Relaxed structures: GeSi3O8

Biaxial strain was applied to GeSi3O8 in the (010) plane. Positive strain is tensile. Indices refer to the conventional cell of the ordered crystal (Immm). On the tetragonal axes of the simpler crystal in which Si and Ge aren't told apart, (010) is of the type {110}. The atoms and the rest of the lattice relaxed, so that the only stress is the imposed one.

GeSi3O8 (Immm), -1.5% biaxial strain in the (010) plane, relaxed in PBEsol:
{"group": "Immm", "cell": {"a": 5.381, "b": 5.949, "c": 6.023}, "sites": [["Ge", "2b", 0, 0.5, 0.5], ["O", "4g", 0, 0.308, 0], ["O", "4h", 0, 0.1884, 0.5], ["O", "8m", 0.2387, 0, 0.1986], ["Si", "2a", 0, 0, 0], ["Si", "4f", 0.2495, 0, 0.5]]}

GeSi3O8 (Immm), -1.5% biaxial strain in the (010) plane, relaxed in r2SCAN:
{"group": "Immm", "cell": {"a": 5.36, "b": 5.934, "c": 6.008}, "sites": [["Ge", "2b", 0, 0.5, 0.5], ["O", "4g", 0, 0.308, 0], ["O", "4h", 0, 0.1887, 0.5], ["O", "8m", 0.239, 0, 0.1985], ["Si", "2a", 0, 0, 0], ["Si", "4f", 0.2494, 0, 0.5]]}

GeSi3O8 (Immm), +1.5% biaxial strain in the (010) plane, relaxed in PBEsol:
{"group": "Immm", "cell": {"a": 5.545, "b": 5.962, "c": 6.13}, "sites": [["Ge", "2b", 0, 0.5, 0.5], ["O", "4i", 0, 0, 0.3103], ["O", "4j", 0, 0.5, 0.1875], ["O", "8n", 0.2382, 0.1975, 0], ["Si", "2a", 0, 0, 0], ["Si", "4f", 0.2491, 0.5, 0]]}

GeSi3O8 (Immm), +1.5% biaxial strain in the (010) plane, relaxed in r2SCAN:
{"group": "Immm", "cell": {"a": 5.524, "b": 5.946, "c": 6.114}, "sites": [["Ge", "2b", 0, 0.5, 0.5], ["O", "4i", 0, 0, 0.3102], ["O", "4j", 0, 0.5, 0.1878], ["O", "8n", 0.2386, 0.1975, 0], ["Si", "2a", 0, 0, 0], ["Si", "4f", 0.249, 0.5, 0]]}

GeSi3O8 (Immm), +3% biaxial strain in the (010) plane, relaxed in PBEsol:
{"group": "Immm", "cell": {"a": 5.627, "b": 5.934, "c": 6.221}, "sites": [["Ge", "2b", 0, 0.5, 0.5], ["O", "4i", 0, 0, 0.3115], ["O", "4j", 0, 0.5, 0.1869], ["O", "8n", 0.238, 0.1971, 0], ["Si", "2a", 0, 0, 0], ["Si", "4f", 0.249, 0.5, 0]]}

GeSi3O8 (Immm), +3% biaxial strain in the (010) plane, relaxed in r2SCAN:
{"group": "Immm", "cell": {"a": 5.605, "b": 5.917, "c": 6.205}, "sites": [["Ge", "2b", 0, 0.5, 0.5], ["O", "4i", 0, 0, 0.3114], ["O", "4j", 0, 0.5, 0.1874], ["O", "8n", 0.2383, 0.1971, 0], ["Si", "2a", 0, 0, 0], ["Si", "4f", 0.2488, 0.5, 0]]}

GeSi3O8 (Immm), +3% biaxial strain in the (010) plane, other dimensions held, relaxed in PBEsol:
{"group": "Immm", "cell": {"a": 5.627, "b": 5.991, "c": 6.221}, "sites": [["Ge", "2b", 0, 0.5, 0.5], ["O", "4i", 0, 0, 0.3119], ["O", "4j", 0, 0.5, 0.1864], ["O", "8n", 0.238, 0.1966, 0], ["Si", "2a", 0, 0, 0], ["Si", "4f", 0.249, 0.5, 0]]}

GeSi3O8 (Immm), +3% biaxial strain in the (010) plane, other dimensions held, relaxed in r2SCAN:
{"group": "Immm", "cell": {"a": 5.605, "b": 5.976, "c": 6.205}, "sites": [["Ge", "2b", 0, 0.5, 0.5], ["O", "4i", 0, 0, 0.3118], ["O", "4j", 0, 0.5, 0.1868], ["O", "8n", 0.2384, 0.1966, 0], ["Si", "2a", 0, 0, 0], ["Si", "4f", 0.2488, 0.5, 0]]}
